Relaxed structures: V5W11

One point defect at a time was put into V5W11: W-on-V antisite (site 2 of 3); W vacancy (site 1 of 4); W vacancy (site 3 of 4). The perfect cell has 32 atoms. Its lattice was held, and the atoms relaxed.

V5W11 (P4/mmm), relaxed in r2SCAN:
{"group": "P4/mmm", "cell": {"a": 6.215, "c": 6.223}, "sites": [["V", "1a", 0, 0, 0], ["V", "2e", 0, 0.5, 0.5], ["V", "2f", 0, 0.5, 0], ["W", "1b", 0, 0, 0.5], ["W", "1c", 0.5, 0.5, 0], ["W", "1d", 0.5, 0.5, 0.5], ["W", "8r", 0.2485, 0.2485, 0.2484]]}

V5W11 (P4/mmm), relaxed in PBEsol:
{"group": "P4/mmm", "cell": {"a": 6.183, "c": 6.191}, "sites": [["V", "1a", 0, 0, 0], ["V", "2e", 0, 0.5, 0.5], ["V", "2f", 0, 0.5, 0], ["W", "1b", 0, 0, 0.5], ["W", "1c", 0.5, 0.5, 0], ["W", "1d", 0.5, 0.5, 0.5], ["W", "8r", 0.2484, 0.2484, 0.2483]]}

V5W11 (P4/mmm), relaxed in r2SCAN+rVV10:
{"group": "P4/mmm", "cell": {"a": 6.2, "c": 6.208}, "sites": [["V", "1a", 0, 0, 0], ["V", "2e", 0, 0.5, 0.5], ["V", "2f", 0, 0.5, 0], ["W", "1b", 0, 0, 0.5], ["W", "1c", 0.5, 0.5, 0], ["W", "1d", 0.5, 0.5, 0.5], ["W", "8r", 0.2485, 0.2485, 0.2484]]}

A neutral W-on-V antisite (site 2 of 3) in V5W11 (P4/mmm), 32-atom cell, relaxed in r2SCAN:
{"group": "Fmmm", "cell": {"a": 12.43, "b": 12.43, "c": 12.445}, "sites": [["V", "4b", 0, 0, 0.5], ["V", "8d", 0.25, 0, 0.25], ["V", "8e", 0.25, 0.25, 0], ["V", "8f", 0.25, 0.25, 0.25], ["V", "8i", 0, 0, 0.2507], ["W", "4a", 0, 0, 0], ["W", "8c", 0, 0.25, 0.25], ["W", "8g", 0.2491, 0, 0.5], ["W", "8h", 0, 0.2491, 0.5], ["W", "32p", 0.1257, 0.1242, 0.3742], ["W", "32p", 0.1266, 0.1251, 0.1265]]}

A neutral W-on-V antisite (site 2 of 3) in V5W11 (P4/mmm), 32-atom cell, relaxed in PBEsol:
{"group": "Fmmm", "cell": {"a": 12.366, "b": 12.366, "c": 12.382}, "sites": [["V", "4b", 0, 0, 0.5], ["V", "8d", 0.25, 0, 0.25], ["V", "8e", 0.25, 0.25, 0], ["V", "8f", 0.25, 0.25, 0.25], ["V", "8i", 0, 0, 0.2507], ["W", "4a", 0, 0, 0], ["W", "8c", 0, 0.25, 0.25], ["W", "8g", 0.2491, 0, 0.5], ["W", "8h", 0, 0.2491, 0.5], ["W", "32p", 0.1257, 0.1241, 0.3741], ["W", "32p", 0.1267, 0.1251, 0.1267]]}

A neutral W-on-V antisite (site 2 of 3) in V5W11 (P4/mmm), 32-atom cell, relaxed in r2SCAN+rVV10:
{"group": "Fmmm", "cell": {"a": 12.399, "b": 12.399, "c": 12.416}, "sites": [["V", "4b", 0, 0, 0.5], ["V", "8d", 0.25, 0, 0.25], ["V", "8e", 0.25, 0.25, 0], ["V", "8f", 0.25, 0.25, 0.25], ["V", "8i", 0, 0, 0.2507], ["W", "4a", 0, 0, 0], ["W", "8c", 0, 0.25, 0.25], ["W", "8g", 0.2491, 0, 0.5], ["W", "8h", 0, 0.2491, 0.5], ["W", "32p", 0.1257, 0.1242, 0.3742], ["W", "32p", 0.1266, 0.1251, 0.1265]]}

A neutral W vacancy (site 1 of 4) in V5W11 (P4/mmm), 32-atom cell, relaxed in r2SCAN:
{"group": "I4/mmm", "cell": {"a": 8.789, "c": 12.445}, "sites": [["V", "4e", 0, 0, 0.2504], ["V", "8f", 0.25, 0.25, 0.25], ["V", "8h", 0.2498, 0.2498, 0.5], ["W", "2b", 0, 0, 0.5], ["W", "4c", 0, 0.5, 0], ["W", "4d", 0, 0.5, 0.25], ["W", "16n", 0, 0.2424, 0.123], ["W", "16n", 0, 0.2497, 0.3738]]}

A neutral W vacancy (site 1 of 4) in V5W11 (P4/mmm), 32-atom cell, relaxed in PBEsol:
{"group": "I4/mmm", "cell": {"a": 8.744, "c": 12.382}, "sites": [["V", "4e", 0, 0, 0.2503], ["V", "8f", 0.25, 0.25, 0.25], ["V", "8h", 0.2499, 0.2499, 0.5], ["W", "2b", 0, 0, 0.5], ["W", "4c", 0, 0.5, 0], ["W", "4d", 0, 0.5, 0.25], ["W", "16n", 0, 0.2423, 0.123], ["W", "16n", 0, 0.2495, 0.3737]]}

A neutral W vacancy (site 1 of 4) in V5W11 (P4/mmm), 32-atom cell, relaxed in r2SCAN+rVV10:
{"group": "I4/mmm", "cell": {"a": 8.767, "c": 12.416}, "sites": [["V", "4e", 0, 0, 0.2504], ["V", "8f", 0.25, 0.25, 0.25], ["V", "8h", 0.2498, 0.2498, 0.5], ["W", "2b", 0, 0, 0.5], ["W", "4c", 0, 0.5, 0], ["W", "4d", 0, 0.5, 0.25], ["W", "16n", 0, 0.2423, 0.1229], ["W", "16n", 0, 0.2497, 0.3737]]}

A neutral W vacancy (site 3 of 4) in V5W11 (P4/mmm), 32-atom cell, relaxed in r2SCAN:
{"group": "I4/mmm", "cell": {"a": 8.789, "c": 12.445}, "sites": [["V", "4d", 0, 0.5, 0.25], ["V", "8f", 0.25, 0.25, 0.25], ["V", "8h", 0.2495, 0.2495, 0], ["W", "2a", 0, 0, 0], ["W", "4c", 0, 0.5, 0], ["W", "4e", 0, 0, 0.2508], ["W", "16n", 0, 0.2456, 0.3777], ["W", "16n", 0, 0.2529, 0.1267]]}

A neutral W vacancy (site 3 of 4) in V5W11 (P4/mmm), 32-atom cell, relaxed in PBEsol:
{"group": "I4/mmm", "cell": {"a": 8.744, "c": 12.382}, "sites": [["V", "4d", 0, 0.5, 0.25], ["V", "8f", 0.25, 0.25, 0.25], ["V", "8h", 0.2495, 0.2495, 0], ["W", "2a", 0, 0, 0], ["W", "4c", 0, 0.5, 0], ["W", "4e", 0, 0, 0.2508], ["W", "16n", 0, 0.2458, 0.3776], ["W", "16n", 0, 0.253, 0.1268]]}

A neutral W vacancy (site 3 of 4) in V5W11 (P4/mmm), 32-atom cell, relaxed in r2SCAN+rVV10:
{"group": "I4/mmm", "cell": {"a": 8.767, "c": 12.416}, "sites": [["V", "4d", 0, 0.5, 0.25], ["V", "8f", 0.25, 0.25, 0.25], ["V", "8h", 0.2494, 0.2494, 0], ["W", "2a", 0, 0, 0], ["W", "4c", 0, 0.5, 0], ["W", "4e", 0, 0, 0.2507], ["W", "16n", 0, 0.2454, 0.3778], ["W", "16n", 0, 0.253, 0.1267]]}
